Computed properties of HfZrPtCo (F-43m)

This crystal was built from HfZrRuCo (F-43m) by replacing Ru by Pt.

Method
r2SCAN: meta-GGA DFT (our DFT code), gave the structure
HSE06: hybrid DFT (our DFT code), relaxed for itself
PBEsol: plane-wave DFT (our DFT code), relaxed for itself
MACE-MPA-0: machine-learned potential, relaxed for itself

Computing times, on virtual CPUs of a shared Intel Xeon server
Method | k-points | One run
r2SCAN (our DFT code) | 11×11×11 | 3.1 min on 1 CPU
PBEsol (our DFT code) | 11×11×11 | 1.9 min on 1 CPU
MS0 (VASP) | 11×11×11 | not given
r2SCAN+rVV10 (our DFT code) | 11×11×11 | 91 s on 1 CPU
HSE06 (our DFT code) | 9×9×9 | 96 s on 12 CPUs
MACE-MPA-0 | n/a | under 1 s on 1 CPU
PBEsol+DMFT (w2dynamics) | 16×16×16 | not given
One run is the wall time to compute the 4-atom cell from scratch, at fixed geometry with those k-points, plus any analysis of its bands, orbitals and charges, which differs between methods. DMFT's k-points and times are for primitive cells, which can have fewer atoms, and one run covers its bands and all the iterations of its loop.

A machine-learned potential finds that this structure, once disturbed, distorts and gains at least 129 meV per atom. r2SCAN tends to overstate a metal's moments. HSE06 tends to make a metal's bands too wide and its moments too large, so a GGA is often nearer to measurement. The density of states is a broadened average over interpolated bands, and can be 20% or more from the value at the Fermi level itself. The spins were started parallel, and another order may lie lower.

Structure
Cubic, F-43m (No. 216), with a = 6.545 Å
Co 4c (1/4, 1/4, 1/4)
Zr 4b (0, 0, 1/2)
Pt 4d (1/4, 1/4, 3/4)
Hf 4a (0, 0, 0)

Properties
Property | r2SCAN | HSE06 | PBEsol | MACE-MPA-0
Formation energy (eV/atom) | −0.652 | −0.782 | −0.597 | −0.613
Spin moment per atom (μB) | 0.30 | 0.36 | 0.02 | n/a
Volume per atom (Å³) | 17.52 | 17.77 | 16.79 | 17.51
Bulk modulus (GPa) | 163 | 160 | 171 | n/a
Density of states at E_F (states/eV per atom) | 0.89 | 0.67 | 1.04 | n/a
Shear modulus (GPa) | 46 | 59 | 27 | n/a

It has no band gap in r2SCAN. It has none in HSE06 either. Local-orbital PBEsol in the program CP2K has no result, as it didn't converge within the allowed steps. Dynamical mean-field theory (PBEsol+DMFT in w2dynamics; U = 7.3 eV and J = 0.88 eV on Co d) describes the paramagnet at 600 K. Such results depend on U and J. The paramagnet is a Fermi liquid. It has a mass enhancement of 1.6 and no large unscreened d moment.

Stability
At 0 K, PBEsol finds no imaginary vibration at the zone centre, though MACE-MPA-0 finds it unstable, with imaginary vibration at the zone centre (down to 52i cm⁻¹).